Relaxed structures: MgHg2Zn2S5

In MgHg2Zn2S5, every Zn atom was replaced by Be, Cd or Pb. Each began in the structure of MgHg2Zn2S5, and the atoms and the lattice relaxed within its symmetry.

MgHg2Zn2S5 (Imm2), relaxed in LDA+U (VASP):
{"group": "Imm2", "cell": {"a": 3.9, "b": 3.908, "c": 28.084}, "sites": [["Hg", "2b", 0, 0.5, 0.2911], ["Hg", "2b", 0, 0.5, 0.9032], ["Mg", "2b", 0, 0.5, 0.5094], ["S", "2a", 0, 0, 0.0604], ["S", "2a", 0, 0, 0.235], ["S", "2a", 0, 0, 0.4595], ["S", "2a", 0, 0, 0.6481], ["S", "2a", 0, 0, 0.8473], ["Zn", "2b", 0, 0.5, 0.1041], ["Zn", "2b", 0, 0.5, 0.6918]]}

MgHg2Zn2S5 (Imm2), relaxed in SCAN+rVV10 (VASP):
{"group": "Imm2", "cell": {"a": 3.948, "b": 3.953, "c": 28.422}, "sites": [["Hg", "2b", 0, 0.5, 0.2921], ["Hg", "2b", 0, 0.5, 0.9034], ["Mg", "2b", 0, 0.5, 0.5086], ["S", "2a", 0, 0, 0.0586], ["S", "2a", 0, 0, 0.2363], ["S", "2a", 0, 0, 0.4596], ["S", "2a", 0, 0, 0.6479], ["S", "2a", 0, 0, 0.8479], ["Zn", "2b", 0, 0.5, 0.1034], ["Zn", "2b", 0, 0.5, 0.6921]]}

MgHg2Zn2S5 (Imm2), relaxed in r2SCAN+SOC (our DFT code):
{"group": "Imm2", "cell": {"a": 3.97, "b": 3.977, "c": 28.522}, "sites": [["Hg", "2a", 0, 0, 0.2924], ["Hg", "2a", 0, 0, 0.9033], ["Mg", "2a", 0, 0, 0.5082], ["S", "2b", 0, 0.5, 0.0583], ["S", "2b", 0, 0.5, 0.2369], ["S", "2b", 0, 0.5, 0.4591], ["S", "2b", 0, 0.5, 0.648], ["S", "2b", 0, 0.5, 0.848], ["Zn", "2a", 0, 0, 0.1031], ["Zn", "2a", 0, 0, 0.6926]]}

MgHg2Zn2S5 (Imm2), relaxed in PBEsol+D3(BJ) (SIESTA):
{"group": "Imm2", "cell": {"a": 3.933, "b": 3.939, "c": 28.343}, "sites": [["Hg", "2b", 0, 0.5, 0.2922], ["Hg", "2b", 0, 0.5, 0.9034], ["Mg", "2b", 0, 0.5, 0.5083], ["S", "2a", 0, 0, 0.0586], ["S", "2a", 0, 0, 0.2368], ["S", "2a", 0, 0, 0.4589], ["S", "2a", 0, 0, 0.6481], ["S", "2a", 0, 0, 0.8479], ["Zn", "2b", 0, 0.5, 0.1034], ["Zn", "2b", 0, 0.5, 0.6925]]}

MgHg2Be2S5 (Imm2), relaxed in PBEsol (our DFT code):
{"group": "Imm2", "cell": {"a": 3.734, "b": 3.751, "c": 28.302}, "sites": [["Be", "2b", 0, 0.5, 0.1089], ["Be", "2b", 0, 0.5, 0.6875], ["Hg", "2b", 0, 0.5, 0.2846], ["Hg", "2b", 0, 0.5, 0.9029], ["Mg", "2b", 0, 0.5, 0.5156], ["S", "2a", 0, 0, 0.0703], ["S", "2a", 0, 0, 0.2253], ["S", "2a", 0, 0, 0.4625], ["S", "2a", 0, 0, 0.6484], ["S", "2a", 0, 0, 0.8441]]}

MgHg2Be2S5 (Imm2), relaxed in r2SCAN (our DFT code):
{"group": "Imm2", "cell": {"a": 3.754, "b": 3.77, "c": 28.559}, "sites": [["Be", "2a", 0, 0, 0.1084], ["Be", "2a", 0, 0, 0.6872], ["Hg", "2a", 0, 0, 0.2847], ["Hg", "2a", 0, 0, 0.9034], ["Mg", "2a", 0, 0, 0.5157], ["S", "2b", 0, 0.5, 0.0696], ["S", "2b", 0, 0.5, 0.2252], ["S", "2b", 0, 0.5, 0.4633], ["S", "2b", 0, 0.5, 0.648], ["S", "2b", 0, 0.5, 0.8444]]}

MgHg2Be2S5 (Imm2), relaxed in SCAN+rVV10 (VASP):
{"group": "Imm2", "cell": {"a": 3.737, "b": 3.755, "c": 28.374}, "sites": [["Be", "2a", 0, 0, 0.1084], ["Be", "2a", 0, 0, 0.6874], ["Hg", "2a", 0, 0, 0.2848], ["Hg", "2a", 0, 0, 0.9033], ["Mg", "2a", 0, 0, 0.5155], ["S", "2b", 0, 0.5, 0.0694], ["S", "2b", 0, 0.5, 0.2254], ["S", "2b", 0, 0.5, 0.4632], ["S", "2b", 0, 0.5, 0.6481], ["S", "2b", 0, 0.5, 0.8444]]}

MgHg2Be2S5 (Imm2), relaxed in r2SCAN+SOC (our DFT code):
{"group": "Imm2", "cell": {"a": 3.752, "b": 3.769, "c": 28.466}, "sites": [["Be", "2b", 0, 0.5, 0.1085], ["Be", "2b", 0, 0.5, 0.6875], ["Hg", "2b", 0, 0.5, 0.2849], ["Hg", "2b", 0, 0.5, 0.9032], ["Mg", "2b", 0, 0.5, 0.5154], ["S", "2a", 0, 0, 0.0694], ["S", "2a", 0, 0, 0.2257], ["S", "2a", 0, 0, 0.4628], ["S", "2a", 0, 0, 0.6482], ["S", "2a", 0, 0, 0.8444]]}

MgHg2Cd2S5 (Imm2), relaxed in HSE06 (our DFT code):
{"group": "Imm2", "cell": {"a": 4.147, "b": 4.149, "c": 29.156}, "sites": [["Cd", "2a", 0, 0, 0.097], ["Cd", "2a", 0, 0, 0.6984], ["Hg", "2a", 0, 0, 0.3006], ["Hg", "2a", 0, 0, 0.9036], ["Mg", "2a", 0, 0, 0.5004], ["S", "2b", 0, 0.5, 0.0461], ["S", "2b", 0, 0.5, 0.2491], ["S", "2b", 0, 0.5, 0.4551], ["S", "2b", 0, 0.5, 0.6477], ["S", "2b", 0, 0.5, 0.852]]}

MgHg2Cd2S5 (Imm2), relaxed in SCAN+rVV10 (VASP):
{"group": "Imm2", "cell": {"a": 4.125, "b": 4.13, "c": 28.893}, "sites": [["Cd", "2b", 0, 0.5, 0.0966], ["Cd", "2b", 0, 0.5, 0.6984], ["Hg", "2b", 0, 0.5, 0.3007], ["Hg", "2b", 0, 0.5, 0.9037], ["Mg", "2b", 0, 0.5, 0.5003], ["S", "2a", 0, 0, 0.0457], ["S", "2a", 0, 0, 0.2491], ["S", "2a", 0, 0, 0.4555], ["S", "2a", 0, 0, 0.6476], ["S", "2a", 0, 0, 0.8523]]}

MgHg2Cd2S5 (Imm2), relaxed in r2SCAN+SOC (our DFT code):
{"group": "Imm2", "cell": {"a": 4.142, "b": 4.144, "c": 29.064}, "sites": [["Cd", "2a", 0, 0, 0.097], ["Cd", "2a", 0, 0, 0.6986], ["Hg", "2a", 0, 0, 0.3006], ["Hg", "2a", 0, 0, 0.9034], ["Mg", "2a", 0, 0, 0.5003], ["S", "2b", 0, 0.5, 0.046], ["S", "2b", 0, 0.5, 0.2492], ["S", "2b", 0, 0.5, 0.455], ["S", "2b", 0, 0.5, 0.6478], ["S", "2b", 0, 0.5, 0.852]]}

MgHg2Pb2S5 (Imm2), unstable to distortion according to a learned potential, relaxed in HSE06 (our DFT code):
{"group": "Imm2", "cell": {"a": 4.271, "b": 4.278, "c": 31.453}, "sites": [["Hg", "2b", 0, 0.5, 0.312], ["Hg", "2b", 0, 0.5, 0.9034], ["Mg", "2b", 0, 0.5, 0.4886], ["Pb", "2b", 0, 0.5, 0.0888], ["Pb", "2b", 0, 0.5, 0.7074], ["S", "2a", 0, 0, 0.0294], ["S", "2a", 0, 0, 0.2661], ["S", "2a", 0, 0, 0.4489], ["S", "2a", 0, 0, 0.6479], ["S", "2a", 0, 0, 0.8576]]}

MgHg2Pb2S5 (Imm2), unstable to distortion according to a learned potential, relaxed in PBEsol (our DFT code):
{"group": "Imm2", "cell": {"a": 4.235, "b": 4.238, "c": 31.259}, "sites": [["Hg", "2b", 0, 0.5, 0.3118], ["Hg", "2b", 0, 0.5, 0.9031], ["Mg", "2b", 0, 0.5, 0.4886], ["Pb", "2b", 0, 0.5, 0.0891], ["Pb", "2b", 0, 0.5, 0.7075], ["S", "2a", 0, 0, 0.0297], ["S", "2a", 0, 0, 0.2662], ["S", "2a", 0, 0, 0.4485], ["S", "2a", 0, 0, 0.648], ["S", "2a", 0, 0, 0.8574]]}

MgHg2Pb2S5 (Imm2), unstable to distortion according to a learned potential, relaxed in r2SCAN (our DFT code):
{"group": "Imm2", "cell": {"a": 4.264, "b": 4.268, "c": 31.538}, "sites": [["Hg", "2a", 0, 0, 0.312], ["Hg", "2a", 0, 0, 0.9035], ["Mg", "2a", 0, 0, 0.4887], ["Pb", "2a", 0, 0, 0.0887], ["Pb", "2a", 0, 0, 0.7073], ["S", "2b", 0, 0.5, 0.0291], ["S", "2b", 0, 0.5, 0.266], ["S", "2b", 0, 0.5, 0.4492], ["S", "2b", 0, 0.5, 0.6477], ["S", "2b", 0, 0.5, 0.8576]]}

MgHg2Pb2S5 (Imm2), unstable to distortion according to a learned potential, relaxed in LDA+U (VASP):
{"group": "Imm2", "cell": {"a": 4.189, "b": 4.19, "c": 31.207}, "sites": [["Hg", "2a", 0, 0, 0.3119], ["Hg", "2a", 0, 0, 0.9033], ["Mg", "2a", 0, 0, 0.4886], ["Pb", "2a", 0, 0, 0.0889], ["Pb", "2a", 0, 0, 0.7075], ["S", "2b", 0, 0.5, 0.0293], ["S", "2b", 0, 0.5, 0.2663], ["S", "2b", 0, 0.5, 0.4489], ["S", "2b", 0, 0.5, 0.6479], ["S", "2b", 0, 0.5, 0.8575]]}

MgHg2Pb2S5 (Imm2), unstable to distortion according to a learned potential, relaxed in SCAN+rVV10 (VASP):
{"group": "Imm2", "cell": {"a": 4.22, "b": 4.221, "c": 31.547}, "sites": [["Hg", "2a", 0, 0, 0.312], ["Hg", "2a", 0, 0, 0.9034], ["Mg", "2a", 0, 0, 0.4887], ["Pb", "2a", 0, 0, 0.0888], ["Pb", "2a", 0, 0, 0.7074], ["S", "2b", 0, 0.5, 0.0291], ["S", "2b", 0, 0.5, 0.2661], ["S", "2b", 0, 0.5, 0.4491], ["S", "2b", 0, 0.5, 0.6478], ["S", "2b", 0, 0.5, 0.8575]]}

MgHg2Pb2S5 (Imm2), unstable to distortion according to a learned potential, relaxed in r2SCAN+SOC (our DFT code):
{"group": "Imm2", "cell": {"a": 4.249, "b": 4.253, "c": 31.564}, "sites": [["Hg", "2a", 0, 0, 0.3121], ["Hg", "2a", 0, 0, 0.9032], ["Mg", "2a", 0, 0, 0.4884], ["Pb", "2a", 0, 0, 0.0888], ["Pb", "2a", 0, 0, 0.7076], ["S", "2b", 0, 0.5, 0.0291], ["S", "2b", 0, 0.5, 0.2665], ["S", "2b", 0, 0.5, 0.4487], ["S", "2b", 0, 0.5, 0.6479], ["S", "2b", 0, 0.5, 0.8576]]}

MgHg2Pb2S5 (Imm2), unstable to distortion according to a learned potential, relaxed in PBEsol+D3(BJ) (SIESTA):
{"group": "Imm2", "cell": {"a": 4.239, "b": 4.243, "c": 30.923}, "sites": [["Hg", "2b", 0, 0.5, 0.0964], ["Hg", "2b", 0, 0.5, 0.6872], ["Mg", "2b", 0, 0.5, 0.5123], ["Pb", "2b", 0, 0.5, 0.292], ["Pb", "2b", 0, 0.5, 0.9117], ["S", "2a", 0, 0, 0.0517], ["S", "2a", 0, 0, 0.2327], ["S", "2a", 0, 0, 0.4717], ["S", "2a", 0, 0, 0.642], ["S", "2a", 0, 0, 0.8521]]}

MgHg2Cd2S5 (Imm2), held on the lattice of MgHg2Zn2S5, relaxed in HSE06 (our DFT code):
{"group": "Imm2", "cell": {"a": 3.993, "b": 3.997, "c": 28.551}, "sites": [["Cd", "2a", 0, 0, 0.0965], ["Cd", "2a", 0, 0, 0.6982], ["Hg", "2a", 0, 0, 0.3006], ["Hg", "2a", 0, 0, 0.904], ["Mg", "2a", 0, 0, 0.5005], ["S", "2b", 0, 0.5, 0.0457], ["S", "2b", 0, 0.5, 0.2489], ["S", "2b", 0, 0.5, 0.4558], ["S", "2b", 0, 0.5, 0.6474], ["S", "2b", 0, 0.5, 0.8523]]}

MgHg2Cd2S5 (Imm2), held on the lattice of MgHg2Zn2S5, relaxed in PBEsol (our DFT code):
{"group": "Imm2", "cell": {"a": 3.952, "b": 3.959, "c": 28.363}, "sites": [["Cd", "2b", 0, 0.5, 0.0969], ["Cd", "2b", 0, 0.5, 0.698], ["Hg", "2b", 0, 0.5, 0.3002], ["Hg", "2b", 0, 0.5, 0.9038], ["Mg", "2b", 0, 0.5, 0.5008], ["S", "2a", 0, 0, 0.0464], ["S", "2a", 0, 0, 0.2486], ["S", "2a", 0, 0, 0.4556], ["S", "2a", 0, 0, 0.6476], ["S", "2a", 0, 0, 0.8521]]}

MgHg2Cd2S5 (Imm2), held on the lattice of MgHg2Zn2S5, relaxed in r2SCAN (our DFT code):
{"group": "Imm2", "cell": {"a": 3.973, "b": 3.98, "c": 28.612}, "sites": [["Cd", "2a", 0, 0, 0.0965], ["Cd", "2a", 0, 0, 0.698], ["Hg", "2a", 0, 0, 0.3004], ["Hg", "2a", 0, 0, 0.9041], ["Mg", "2a", 0, 0, 0.5007], ["S", "2b", 0, 0.5, 0.0458], ["S", "2b", 0, 0.5, 0.2486], ["S", "2b", 0, 0.5, 0.4562], ["S", "2b", 0, 0.5, 0.6474], ["S", "2b", 0, 0.5, 0.8523]]}

MgHg2Cd2S5 (Imm2), held on the lattice of MgHg2Zn2S5, relaxed in SCAN+rVV10 (VASP):
{"group": "Imm2", "cell": {"a": 3.953, "b": 3.955, "c": 28.377}, "sites": [["Cd", "2b", 0, 0.5, 0.0964], ["Cd", "2b", 0, 0.5, 0.6984], ["Hg", "2b", 0, 0.5, 0.3008], ["Hg", "2b", 0, 0.5, 0.9041], ["Mg", "2b", 0, 0.5, 0.5004], ["S", "2a", 0, 0, 0.0452], ["S", "2a", 0, 0, 0.2491], ["S", "2a", 0, 0, 0.4559], ["S", "2a", 0, 0, 0.6474], ["S", "2a", 0, 0, 0.8524]]}

MgHg2Cd2S5 (Imm2), held on the lattice of MgHg2Zn2S5, relaxed in r2SCAN+SOC (our DFT code):
{"group": "Imm2", "cell": {"a": 3.97, "b": 3.977, "c": 28.521}, "sites": [["Cd", "2a", 0, 0, 0.0965], ["Cd", "2a", 0, 0, 0.6983], ["Hg", "2a", 0, 0, 0.3006], ["Hg", "2a", 0, 0, 0.9039], ["Mg", "2a", 0, 0, 0.5004], ["S", "2b", 0, 0.5, 0.0456], ["S", "2b", 0, 0.5, 0.2491], ["S", "2b", 0, 0.5, 0.4557], ["S", "2b", 0, 0.5, 0.6475], ["S", "2b", 0, 0.5, 0.8523]]}
